Relaxed structures: ScInAl2O6

In ScInAl2O6, every In atom was replaced by Ga, Y, La or Lu. Each began in the structure of ScInAl2O6, and the atoms and the lattice relaxed within its symmetry.

ScInAl2O6 (P-3m1), relaxed in PBE (VASP):
{"group": "P-3m1", "cell": {"a": 3.269, "c": 11.819}, "sites": [["Al", "2d", "1/3", "2/3", 0.2557], ["In", "1a", 0, 0, 0], ["O", "2c", 0, 0, 0.2562], ["O", "2d", "1/3", "2/3", 0.0946], ["O", "2d", "1/3", "2/3", 0.4143], ["Sc", "1b", 0, 0, 0.5]]}

ScYAl2O6 (P-3m1), unstable to distortion according to a learned potential, relaxed in r2SCAN (our DFT code):
{"group": "P-3m1", "cell": {"a": 3.334, "c": 11.463}, "sites": [["Al", "2d", "1/3", "2/3", 0.2574], ["O", "2c", 0, 0, 0.2575], ["O", "2d", "1/3", "2/3", 0.0972], ["O", "2d", "1/3", "2/3", 0.4167], ["Sc", "1b", 0, 0, 0.5], ["Y", "1a", 0, 0, 0]]}

ScLuAl2O6 (P-3m1), relaxed in PBE (VASP):
{"group": "P-3m1", "cell": {"a": 3.324, "c": 11.629}, "sites": [["Al", "2d", "1/3", "2/3", 0.2556], ["Lu", "1a", 0, 0, 0], ["O", "2c", 0, 0, 0.2557], ["O", "2d", "1/3", "2/3", 0.0952], ["O", "2d", "1/3", "2/3", 0.4153], ["Sc", "1b", 0, 0, 0.5]]}

ScGaAl2O6 (P-3m1), held on the lattice of ScInAl2O6, relaxed in PBE (VASP):
{"group": "P-3m1", "cell": {"a": 3.269, "c": 11.819}, "sites": [["Al", "2d", "1/3", "2/3", 0.2486], ["Ga", "1a", 0, 0, 0], ["O", "2c", 0, 0, 0.2491], ["O", "2d", "1/3", "2/3", 0.0833], ["O", "2d", "1/3", "2/3", 0.4112], ["Sc", "1b", 0, 0, 0.5]]}
